Tetragonal Ti2CrMoAl12 from first principles

Ti2CrMoAl12 was built from Ti2WMoAl12 (P4/mmm; itself made from TiMoAl6 by substitution) by replacing W by Cr.

Method
The geometry is from PBEsol (VASP, 500 eV cutoff) under symmetry constraints. Values from the machine-learned potential PET-OMat-S follow a separate relaxation.

Computing times, on virtual CPUs of a shared server
Method | k-points | One run
PBEsol (VASP) | 9×9×2 | 4.2 min on 8 CPUs
PET-OMat-S | n/a | under 1 s on 1 CPU
One run is the wall time to compute the 16-atom cell from scratch, at fixed geometry with those k-points, plus any analysis of its bands, orbitals and charges, which differs between methods.

The density of states is a broadened average over interpolated bands, and can be 20% or more from the value at the Fermi level itself. The spins were started parallel, and another order may lie lower.

Properties
Property | Method and value
Formation energy (eV/atom) | PBEsol gives −0.318, PET-OMat-S gives −0.313
Spin moment per atom (μB) | PBEsol gives 0.10
Volume per atom (Å³) | PBEsol gives 14.97, PET-OMat-S gives 15.25
Bulk modulus (GPa) | PET-OMat-S gives 109
Density of states within 0.4 eV of E_F (states/eV per atom) | PBEsol gives 0.42

It has no band gap in PBEsol, and the states at the Fermi level are mainly Ti d, Cr d and Mo d.

Stability
At 0 K, PET-OMat-S finds it unstable, with imaginary vibration in a supercell of 64 atoms (down to 53i cm⁻¹).

Structure
The crystal is tetragonal (P4/mmm). Its primitive cell in POSCAR format:
Ti2CrMoAl12
1.0
3.7864 0 0
0 3.7864 0
0 0 16.7019
Al Ti Mo Cr
12 2 1 1
Direct
0.5 0.5 0
0 0 0.2548
0 0.5 0.1271
0.5 0 0.3803
0.5 0 0.1271
0 0.5 0.3803
0.5 0.5 0.5
0 0 0.7452
0 0.5 0.6197
0.5 0 0.8729
0.5 0 0.6197
0 0.5 0.8729
0.5 0.5 0.252
0.5 0.5 0.748
0 0 0
0 0 0.5